Relaxed structures: SrSnS3

Films of SrSnS3 with (11-20) faces were cut to different thicknesses. Each has the bulk's composition, and bare surfaces. Indices refer to the conventional cell of the ordered crystal (R-3). The in-plane lattice was held at the bulk's, and all atoms relaxed.

SrSnS3 (R-3), relaxed in PBEsol:
{"group": "R-3", "cell": {"a": 6.78, "c": 19.162}, "sites": [["S", "18f", 0.0141, 0.6169, 0.9224], ["Sn", "6c", 0, 0, 0.34], ["Sr", "6c", 0, 0, 0.137]]}

SrSnS3 (R-3), relaxed in r2SCAN+rVV10:
{"group": "R-3", "cell": {"a": 6.787, "c": 19.294}, "sites": [["S", "18f", 0.0117, 0.3946, 0.9232], ["Sn", "6c", 0, 0, 0.3393], ["Sr", "6c", 0, 0, 0.1381]]}

The (11-20) surface of SrSnS3 (R-3), 6.8 Å film, relaxed in r2SCAN:
20
Lattice="10.1875 -0.049 0 -1.0499 7.5049 0 0 0 19.1782" pbc="T T F"
S 2.833 2.075 6.469
S 8.941 0.841 6.769
S 5.117 6.17 6.91
Sr 5.663 1.433 7.71
Sn 1.016 1.244 7.789
Sr 2.598 4.76 7.851
Sn 7.269 6.329 8.071
S -0.103 6.399 8.492
S 7.154 3.907 8.938
S 0.706 3.023 9.348
S 3.863 0.705 9.83
S 6.553 7.276 10.241
S 3.622 4.834 10.687
Sn 6.437 4.855 11.107
Sr 0.921 6.472 11.327
Sn 3.553 2.484 11.389
Sr 9.093 2.246 11.468
S 8.589 5.014 12.269
S 5.815 2.838 12.409
S 1.736 1.653 12.709

The (11-20) surface of SrSnS3 (R-3), 6.8 Å film, relaxed in PBEsol:
20
Lattice="10.1038 0.0005 0 -1.0052 7.4235 0 0 0 19.1782" pbc="T T F"
S 2.91 2.199 6.565
S 5.245 6.186 6.874
S 8.908 1.095 6.955
Sn 1.113 1.357 7.908
Sr 5.714 1.432 7.881
Sr 2.722 4.871 7.857
Sn 7.356 6.361 8.106
S -0.074 6.374 8.494
S 7.179 3.881 8.953
S 0.88 3.18 9.478
S 3.669 0.532 9.7
S 6.469 7.255 10.225
S 3.619 4.761 10.684
Sn 6.292 4.775 11.072
Sr 8.939 2.281 11.297
Sn 3.436 2.355 11.27
Sr 0.822 6.264 11.321
S 5.745 2.617 12.223
S 8.403 4.951 12.304
S 1.639 1.513 12.613

The (11-20) surface of SrSnS3 (R-3), 6.8 Å film, relaxed in r2SCAN+rVV10:
20
Lattice="10.1384 -0.028 0 -1.0296 7.4604 0 0 0 19.1782" pbc="T T F"
S 2.839 2.152 6.517
S 8.886 0.994 6.854
S 5.189 6.152 6.883
Sn 1.018 1.345 7.839
Sr 5.702 1.445 7.767
Sr 2.649 4.844 7.854
Sn 7.312 6.345 8.089
S -0.125 6.421 8.487
S 7.169 3.89 8.953
S 0.772 3.122 9.425
S 3.782 0.594 9.753
S 6.494 7.259 10.226
S 3.649 4.755 10.691
Sn 6.351 4.804 11.089
Sn 3.536 2.371 11.339
Sr 0.876 6.332 11.324
Sr 8.991 2.243 11.411
S 5.807 2.694 12.324
S 8.475 4.997 12.296
S 1.715 1.565 12.661

The (11-20) surface of SrSnS3 (R-3), 10.2 Å film, relaxed in r2SCAN:
30
Lattice="10.1875 -0.049 0 -1.0499 7.5049 0 0 0 22.5681" pbc="T T F"
S 5.509 6.486 6.516
S 2.908 2.487 6.672
S 9.297 1.264 7.137
Sr 3.009 5.281 7.526
Sr 5.854 1.656 7.838
Sn 7.502 6.508 7.93
Sn 1.441 1.239 8.138
S -0.038 6.228 8.137
S 7.154 4.142 9.119
S 3.641 0.541 9.492
S 6.389 7.405 9.921
S 0.848 2.405 10.267
S 3.558 4.603 10.323
Sr 0.747 5.442 10.934
Sn 5.95 5.194 11.148
Sn 3.187 2.262 11.42
Sr 8.391 2.014 11.634
S 5.58 2.853 12.245
S 8.29 5.051 12.301
S 2.749 0.051 12.647
S 5.496 6.915 13.076
S 1.984 3.314 13.449
S 9.175 1.228 14.431
Sn 7.697 6.217 14.43
Sn 1.635 0.948 14.638
Sr 3.283 5.8 14.73
Sr 6.129 2.175 15.042
S -0.16 6.192 15.431
S 6.23 4.969 15.896
S 3.629 0.97 16.053

The (11-20) surface of SrSnS3 (R-3), 10.2 Å film, relaxed in PBEsol:
30
Lattice="10.1038 0.0005 0 -1.0052 7.4235 0 0 0 22.5681" pbc="T T F"
S 5.465 6.497 6.532
S 2.921 2.512 6.739
S 9.192 1.339 7.178
Sr 3.014 5.288 7.571
Sr 5.764 1.682 7.89
Sn 7.455 6.49 7.945
S -0.011 6.164 8.128
Sn 1.421 1.249 8.162
S 7.119 4.135 9.119
S 3.592 0.473 9.495
S 6.333 7.397 9.933
S 0.852 2.394 10.305
S 3.523 4.57 10.334
Sr 0.744 5.416 10.901
Sn 5.914 5.183 11.134
Sn 3.184 2.241 11.435
Sr 8.354 2.008 11.667
S 5.576 2.854 12.234
S 8.246 5.03 12.263
S 2.765 0.027 12.635
S 5.506 6.951 13.073
S 1.98 3.289 13.449
S 9.109 1.26 14.44
Sn 7.678 6.175 14.406
Sn 1.644 0.934 14.623
Sr 3.335 5.742 14.678
Sr 6.084 2.136 14.997
S -0.093 6.085 15.39
S 6.178 4.912 15.829
S 3.634 0.927 16.036

The (11-20) surface of SrSnS3 (R-3), 10.2 Å film, relaxed in r2SCAN+rVV10:
30
Lattice="10.1384 -0.028 0 -1.0296 7.4604 0 0 0 22.5681" pbc="T T F"
S 5.506 6.42 6.528
S 2.908 2.46 6.68
S 9.248 1.268 7.154
Sr 2.988 5.258 7.521
Sr 5.838 1.653 7.838
Sn 7.49 6.46 7.945
Sn 1.441 1.22 8.148
S -0.02 6.164 8.149
S 7.15 4.102 9.15
S 3.641 0.519 9.497
S 6.37 7.372 9.923
S 0.846 2.379 10.269
S 3.556 4.574 10.3
Sr 0.763 5.401 10.949
Sn 5.926 5.178 11.154
Sn 3.182 2.255 11.414
Sr 8.346 2.031 11.619
S 5.553 2.858 12.268
S 8.263 5.053 12.3
S 2.739 0.061 12.645
S 5.468 6.913 13.071
S 1.959 3.331 13.418
S 9.129 1.269 14.419
Sn 7.668 6.212 14.421
Sn 1.619 0.972 14.623
Sr 3.27 5.78 14.73
Sr 6.121 2.174 15.047
S -0.14 6.164 15.414
S 6.201 4.972 15.888
S 3.603 1.012 16.04

The (11-20) surface of SrSnS3 (R-3), 10.2 Å film, relaxed in HSE06:
30
Lattice="10.1674 -0.0585 0 -1.0549 7.4939 0 0 0 22.5681" pbc="T T F"
S 5.488 6.504 6.515
S 2.894 2.479 6.679
S 9.278 1.262 7.139
Sr 3.021 5.255 7.541
Sr 5.825 1.654 7.849
Sn 7.468 6.515 7.934
Sn 1.422 1.252 8.143
S -0.052 6.248 8.132
S 7.111 4.169 9.099
S 3.616 0.568 9.504
S 6.36 7.394 9.923
S 0.847 2.412 10.273
S 3.543 4.594 10.346
Sr 0.73 5.453 10.911
Sn 5.934 5.181 11.143
Sn 3.178 2.254 11.425
Sr 8.382 1.982 11.657
S 5.57 2.842 12.222
S 8.266 5.024 12.295
S 2.753 0.041 12.645
S 5.496 6.867 13.064
S 2.002 3.266 13.469
S 9.164 1.188 14.436
Sn 7.69 6.184 14.425
Sn 1.644 0.92 14.634
Sr 3.288 5.781 14.719
Sr 6.091 2.18 15.027
S -0.166 6.173 15.429
S 6.218 4.956 15.889
S 3.625 0.932 16.054

The (11-20) surface of SrSnS3 (R-3), 13.6 Å film, relaxed in r2SCAN:
40
Lattice="10.1875 -0.049 0 -1.0499 7.5049 0 0 0 25.9581" pbc="T T F"
S 2.945 2.248 6.583
S 5.424 6.366 6.694
S 9.194 1.149 7.26
Sr 2.915 5.042 7.52
Sr 5.812 1.518 7.948
Sn 1.433 1.104 8.072
Sn 7.425 6.41 8.096
S -0.049 6.136 8.162
S 7.187 4.068 9.168
S 3.602 0.415 9.553
S 0.986 2.558 10.015
S 6.394 7.307 10.153
S 3.698 4.565 10.28
Sr 0.903 5.625 10.995
Sr 8.551 2.266 11.24
Sn 3.228 2.242 11.318
Sn 6.014 5.042 11.315
S 5.658 2.579 12.085
S 8.391 5.065 12.408
S 2.667 0.24 12.851
S 1.901 3.488 13.107
S 5.316 6.119 13.55
S 9.099 1.1 13.873
Sn 1.341 1.486 14.64
Sn 7.693 6.142 14.643
Sr 6.206 1.413 14.718
Sr 2.616 5.608 14.963
S -0.179 6.668 15.678
S 7.312 3.877 15.805
S 3.583 1.17 15.944
S 0.967 3.313 16.405
S 6.52 7.116 16.79
S 3.568 5.096 17.796
Sn 3.136 2.624 17.886
Sn 6.281 4.774 17.862
Sr 8.944 2.161 18.01
Sr 0.604 6.191 18.438
S 5.562 2.53 18.699
S 8.282 4.818 19.264
S 1.624 1.48 19.375

The (11-20) surface of SrSnS3 (R-3), 13.6 Å film, relaxed in PBEsol:
40
Lattice="10.1038 0.0005 0 -1.0052 7.4235 0 0 0 25.9581" pbc="T T F"
S 2.969 2.283 6.658
S 5.412 6.38 6.717
S 9.102 1.244 7.339
Sr 2.946 5.061 7.58
Sr 5.742 1.541 8.024
Sn 1.43 1.12 8.109
Sn 7.4 6.4 8.132
S -0.026 6.072 8.182
S 7.141 4.054 9.199
S 3.569 0.347 9.559
S 1.006 2.542 10.074
S 6.335 7.291 10.174
S 3.665 4.523 10.308
Sr 0.9 5.571 11
Sr 8.497 2.277 11.234
Sn 3.233 2.201 11.341
Sn 5.976 5.026 11.325
S 5.652 2.554 12.087
S 8.352 5.047 12.393
S 2.655 0.224 12.854
S 1.894 3.488 13.104
S 5.296 6.089 13.565
S 9.001 1.159 13.871
Sn 1.316 1.511 14.617
Sn 7.672 6.11 14.633
Sr 6.156 1.435 14.724
Sr 2.645 5.565 14.959
S -0.121 6.612 15.65
S 7.313 3.845 15.784
S 3.543 1.17 15.884
S 0.981 3.365 16.399
S 6.507 7.082 16.759
Sn 3.119 2.592 17.85
Sn 6.248 4.736 17.827
S 3.57 5.063 17.776
Sr 8.911 2.171 17.934
Sr 0.598 6.075 18.378
S 5.551 2.469 18.619
S 8.236 4.756 19.241
S 1.58 1.429 19.3

The (11-20) surface of SrSnS3 (R-3), 13.6 Å film, relaxed in r2SCAN+rVV10:
40
Lattice="10.1384 -0.028 0 -1.0296 7.4604 0 0 0 25.9581" pbc="T T F"
S 2.945 2.247 6.607
S 5.421 6.343 6.703
S 9.143 1.192 7.303
Sr 2.91 5.047 7.535
Sr 5.788 1.536 7.968
Sn 1.433 1.101 8.089
Sn 7.407 6.393 8.115
S -0.048 6.09 8.167
S 7.17 4.053 9.185
S 3.594 0.386 9.555
S 0.994 2.537 10.039
S 6.363 7.283 10.167
S 3.691 4.533 10.28
Sr 0.904 5.586 10.998
Sr 8.518 2.265 11.238
Sn 3.227 2.219 11.326
Sn 5.992 5.023 11.32
S 5.644 2.56 12.092
S 8.37 5.055 12.411
S 2.652 0.232 12.85
S 1.902 3.484 13.108
S 5.293 6.094 13.547
S 9.049 1.128 13.866
Sn 1.327 1.498 14.632
Sn 7.671 6.125 14.638
Sr 6.175 1.423 14.72
Sr 2.621 5.591 14.96
S -0.166 6.644 15.678
S 7.301 3.866 15.791
S 3.561 1.18 15.919
S 0.96 3.33 16.403
S 6.493 7.095 16.773
Sn 6.256 4.756 17.843
S 3.573 5.087 17.791
Sn 3.122 2.615 17.869
Sr 8.905 2.152 17.99
Sr 0.614 6.13 18.423
S 5.55 2.497 18.655
S 8.242 4.805 19.255
S 1.61 1.469 19.352

The (11-20) surface of SrSnS3 (R-3), 13.6 Å film, relaxed in HSE06:
40
Lattice="10.1674 -0.0585 0 -1.0549 7.4939 0 0 0 25.9581" pbc="T T F"
S 2.93 2.194 6.575
S 5.384 6.33 6.71
S 9.176 1.079 7.231
Sr 2.892 4.965 7.528
Sr 5.789 1.482 7.944
Sn 1.416 1.086 8.073
Sn 7.383 6.372 8.105
S -0.031 6.128 8.183
S 7.159 4.061 9.171
S 3.594 0.456 9.593
S 0.979 2.571 9.983
S 6.381 7.285 10.156
S 3.688 4.571 10.295
Sr 0.907 5.644 11.006
Sn 3.217 2.259 11.317
Sr 8.543 2.258 11.253
Sn 5.997 5.036 11.323
S 5.642 2.595 12.084
S 8.359 5.054 12.404
S 2.683 0.254 12.873
S 1.873 3.463 13.085
S 5.309 6.099 13.554
S 9.081 1.065 13.874
Sn 1.339 1.459 14.641
Sn 7.671 6.117 14.635
Sr 6.18 1.401 14.705
Sr 2.595 5.568 14.952
S -0.187 6.64 15.663
S 7.288 3.868 15.802
S 3.577 1.147 15.976
S 0.962 3.262 16.365
S 6.51 7.092 16.787
S 3.532 5.083 17.775
Sn 3.141 2.632 17.885
Sn 6.286 4.781 17.853
Sr 8.935 2.177 18.014
Sr 0.609 6.246 18.43
S 5.548 2.58 18.727
S 8.285 4.823 19.248
S 1.626 1.524 19.383
